Relaxed structures: Al2PAs

One point defect at a time was put into strained Al2PAs: As vacancy; P-on-As antisite. The perfect cell has 36 atoms. Its lattice was held, and the atoms relaxed.

A neutral As vacancy in Al2PAs (Cm), under -3.6% of biaxial strain in the (11-20) plane ({110} on the underlying cubic axes), 36-atom cell, spin-polarized, relaxed in PBEsol (VASP):
35
Lattice="-5.4861 -3.1025 6.0721 -5.4861 -3.1025 -6.0721 8.776 -6.205 0" pbc="T T T"
Al 2.173 -6.218 -4.053
As -4.405 -3.878 -4.091
Al 0.101 -9.302 -4.019
P -0.033 -6.958 -4.04
P 1.177 -10.061 -1.992
As 3.326 -7.06 -2.031
As -3.399 -6.889 -1.972
Al -7.613 -6.203 -2.008
Al -1.075 -6.205 -2.027
P -1.231 -3.862 -1.972
Al 1.027 -3.164 -1.982
Al -5.294 -3.298 -1.912
As -2.216 -10.097 0
Al 0.094 -9.324 0
Al -6.448 -9.217 0
P 6.439 -7.073 0
P -0.026 -6.965 0
P -6.5 -6.832 0
Al 2.229 -6.273 0
Al -4.407 -5.693 0
As 2.239 -3.866 0
Al -2.503 -3.244 0
Al -0.117 -0.094 0
Al -5.294 -3.298 1.912
P 1.177 -10.061 1.992
As 3.326 -7.06 2.031
As -3.399 -6.889 1.972
Al -7.613 -6.203 2.008
Al -1.075 -6.205 2.027
P -1.231 -3.862 1.972
Al 1.027 -3.164 1.982
Al 0.101 -9.302 4.019
P -0.033 -6.958 4.04
Al 2.173 -6.218 4.053
As -4.405 -3.878 4.091

A neutral P-on-As antisite in Al2PAs (Cm), under -3.6% of biaxial strain in the (11-20) plane ({110} on the underlying cubic axes), 36-atom cell, relaxed in PBEsol (VASP):
36
Lattice="-5.4861 -3.1025 6.0721 -5.4861 -3.1025 -6.0721 8.776 -6.205 0" pbc="T T T"
Al 0.082 -9.308 -4.043
P -0.033 -6.969 -4.045
Al 2.172 -6.24 -4.046
As -4.413 -3.85 -4.034
P 1.083 -10.072 -2.015
As -3.321 -6.951 -2.021
As 3.285 -6.967 -2.021
Al -7.613 -6.209 -2.023
Al -1.033 -6.207 -2.023
P -1.146 -3.866 -2.016
Al -5.478 -3.153 -1.97
Al 1.064 -3.134 -2.019
As -2.216 -10.066 0
Al -6.504 -9.3 0
Al 0.069 -9.313 0
P -6.606 -6.956 0
P -0.03 -6.969 0
P 6.541 -6.984 0
Al -4.411 -6.182 0
Al 2.18 -6.233 0
P -4.404 -3.86 0
As 2.181 -3.845 0
Al -2.183 -3.125 0
Al -0.029 -0.045 0
P 1.083 -10.072 2.015
As -3.321 -6.951 2.021
As 3.285 -6.967 2.021
Al -7.613 -6.209 2.023
Al -1.033 -6.207 2.023
P -1.146 -3.866 2.016
Al -5.478 -3.153 1.97
Al 1.064 -3.134 2.019
Al 0.082 -9.308 4.043
P -0.033 -6.969 4.045
Al 2.172 -6.24 4.046
As -4.413 -3.85 4.034
